Relaxed structures: RuTi

Films of RuTi with (110) faces were cut to different thicknesses. Each has the bulk's composition, and bare surfaces. The in-plane lattice was held at the bulk's, and all atoms relaxed.

The (110) surface of RuTi (Pm-3m), 13.1 Å film, relaxed in PBE (VASP):
12
Lattice="3.0797 0 0 0 4.3553 0 0 0 23.8883" pbc="T T F"
Ti 0 2.178 6.486
Ru 1.54 0 6.644
Ti 0 0 8.645
Ru 1.54 2.178 8.684
Ru 1.54 0 10.864
Ti 0 2.178 10.853
Ti 0 0 13.035
Ru 1.54 2.178 13.024
Ru 1.54 0 15.204
Ti 0 2.178 15.244
Ru 1.54 2.178 17.245
Ti 0 0 17.402
